Relaxed structures: Cd2SeTe

One point defect at a time was put into Cd2SeTe: Se vacancy (site 1 of 3); Se vacancy (site 3 of 3); Cd vacancy (site 2 of 6). The perfect cell has 36 atoms. Its lattice was held, and the atoms relaxed.

Cd2SeTe (P3m1), relaxed in PBE (VASP):
{"group": "P3m1", "cell": {"a": 4.536, "c": 22.195}, "sites": [["Cd", "1a", 0, 0, 0.5018], ["Cd", "1a", 0, 0, 0.9919], ["Cd", "1b", "1/3", "2/3", 0.1679], ["Cd", "1b", "1/3", "2/3", 0.6584], ["Cd", "1c", "2/3", "1/3", 0.3445], ["Cd", "1c", "2/3", "1/3", 0.8349], ["Se", "1a", 0, 0, 0.3806], ["Se", "1a", 0, 0, 0.8711], ["Se", "1b", "1/3", "2/3", 0.5376], ["Te", "1b", "1/3", "2/3", 0.0396], ["Te", "1c", "2/3", "1/3", 0.2156], ["Te", "1c", "2/3", "1/3", 0.706]]}

A neutral Se vacancy (site 1 of 3) in Cd2SeTe (P3m1), 36-atom cell, relaxed in PBE (VASP):
35
Lattice="-6.804 -3.9283 0 -6.804 3.9283 0 0 0 -22.1952" pbc="T T T"
Te -6.782 -1.333 -21.317
Te -9.041 2.611 -21.317
Te -4.494 2.594 -21.218
Cd -6.811 -1.408 -18.479
Cd -2.186 -1.254 -18.479
Cd -4.259 2.459 -18.335
Te -11.246 1.246 -17.479
Te -6.702 1.259 -17.479
Te -2.071 1.195 -17.075
Cd -6.748 0.583 -14.766
Cd -10.683 1.624 -14.766
Cd -1.611 0.93 -13.954
Se -9.037 -0.115 -13.697
Se -4.419 0.027 -13.697
Cd -0.321 0.185 -11.508
Cd -9.238 0.131 -10.987
Cd -4.733 0.078 -10.987
Se -4.815 2.78 -10.457
Se -6.989 -1.224 -10.265
Se -2.435 -1.192 -10.265
Cd -4.725 2.728 -7.756
Cd -6.941 -1.258 -7.587
Cd -2.381 -1.216 -7.587
Te -4.653 -2.56 -6.555
Te -6.914 1.382 -6.555
Te -2.455 1.417 -6.572
Cd -4.582 -2.604 -3.691
Cd -6.84 1.341 -3.691
Cd -2.327 1.344 -3.703
Se -9.11 0.027 -2.859
Se -4.578 0.019 -2.859
Se -0.045 0.026 -2.862
Cd -9.07 -0.026 -0.177
Cd -4.513 0.012 -0.177
Cd -6.755 3.9 -0.178

A neutral Se vacancy (site 3 of 3) in Cd2SeTe (P3m1), 36-atom cell, relaxed in PBE (VASP):
35
Lattice="-6.804 -3.9283 0 -6.804 3.9283 0 0 0 -22.1952" pbc="T T T"
Te -6.817 -1.703 -21.559
Te -8.987 2.471 -21.301
Te -4.648 2.471 -21.301
Cd -6.817 -1.521 -18.676
Cd -9.054 2.491 -18.454
Cd -4.581 2.491 -18.454
Te -6.817 1.09 -17.447
Te -11.365 1.202 -17.435
Te -2.27 1.202 -17.435
Cd -11.366 1.282 -14.569
Cd -6.817 1.251 -14.576
Cd -2.269 1.282 -14.569
Se -9.094 -0.029 -13.731
Se -4.54 -0.029 -13.731
Se -6.817 3.889 -13.737
Cd -6.817 -3.867 -11.042
Cd -9.075 0.03 -11.04
Cd -4.56 0.03 -11.04
Se -11.365 -1.269 -10.229
Se -2.27 -1.269 -10.229
Se -6.817 -1.245 -10.154
Cd -2.207 -1.274 -7.559
Cd -4.624 2.654 -7.559
Cd -6.817 -1.025 -7.449
Te -9.074 -2.52 -6.55
Te -4.561 -2.52 -6.55
Te -6.817 1.508 -6.19
Cd -9.676 -2.212 -3.834
Cd -3.959 -2.212 -3.834
Cd -6.817 1.988 -3.124
Se -9.02 0.085 -2.753
Se -4.615 0.085 -2.753
Cd -6.817 3.523 -0.749
Cd -9.123 -0.186 -0.025
Cd -4.512 -0.186 -0.025

A neutral Cd vacancy (site 2 of 6) in Cd2SeTe (P3m1), 36-atom cell, spin-polarized, relaxed in PBE (VASP):
{"group": "P31m", "cell": {"a": 7.857, "c": 22.195}, "sites": [["Cd", "1a", 0, 0, 0.3431], ["Cd", "2b", "1/3", "2/3", 0.3427], ["Cd", "2b", "1/3", "2/3", 0.8254], ["Cd", "3c", 0, 0.3329, 0.1634], ["Cd", "3c", 0, 0.3334, 0.661], ["Cd", "3c", 0, 0.666, 0.5012], ["Cd", "3c", 0, 0.6805, 0.0049], ["Se", "1a", 0, 0, 0.4639], ["Se", "2b", "1/3", "2/3", 0.4633], ["Se", "3c", 0, 0.6652, 0.6221], ["Se", "3c", 0, 0.6668, 0.1267], ["Te", "1a", 0, 0, 0.9476], ["Te", "2b", "1/3", "2/3", 0.9578], ["Te", "3c", 0, 0.2969, 0.789], ["Te", "3c", 0, 0.3331, 0.2933]]}
